Mg2Cd3InCu2 (C222)

This crystal was modelled from MgAg2Cu (I4/mmm) by replacing 75% of the Ag by Cd in an ordered pattern, then replacing Ag by In.

We optimised the atoms and lattice with plane-wave r2SCAN in our DFT code, keeping the symmetry. For comparison we relaxed it with PBEsol (our DFT code) and the machine-learned potential SevenNet-l3i5.

Computing times, on virtual CPUs of a shared AMD EPYC server
Method | k-points | One run
r2SCAN (our DFT code) | 8×8×6 | 2.3 min on 1 CPU
r2SCAN (GPAW) | 8×8×6 | not given
PBEsol (our DFT code) | 8×8×6 | 1.8 min on 1 CPU
MS-B86bl (VASP) | 8×8×6 | not given
HSE06 (our DFT code) | 7×7×5 | 98 s on 6 CPUs
SevenNet-l3i5 | n/a | under 1 s on 1 CPU
One run is the wall time to compute the 8-atom cell from scratch, at fixed geometry with those k-points, plus any analysis of its bands, orbitals and charges, which differs between methods.

The density of states is a broadened average over interpolated bands, and can be 20% or more from the value at the Fermi level itself.

The crystal is orthorhombic (C222). Its primitive cell in fractional coordinates:
a, b, c = 4.927, 4.927, 6.224 Å; α, β, γ = 90°, 90°, 75.84°
Mg 0 0 0.0087
Mg 0.5 0.5 0.4913
Cu 0.5 0.5 0.0026
Cu 0 0 0.4974
Cd 0.5 0 0.25
Cd 0 0.5 0.75
Cd 0 0.5 0.25
In 0.5 0 0.75

Property | Method and value
Formation energy (eV/atom) | r2SCAN gives 0.031, PBEsol gives 0.017, SevenNet-l3i5 gives −0.020
Volume per atom (Å³) | r2SCAN gives 18.31, PBEsol gives 17.95, SevenNet-l3i5 gives 18.60
Bulk modulus (GPa) | PBEsol gives 68
Density of states at E_F (states/eV per atom) | r2SCAN gives 0.30, PBEsol gives 0.33
Highest phonon at Γ (cm⁻¹) | PBEsol gives 263, SevenNet-l3i5 gives 252

It has no band gap in r2SCAN. It has none in HSE06 either.

At 0 K, SevenNet-l3i5 finds a vibration that is very soft or unstable. In r2SCAN it is unstable against its elements.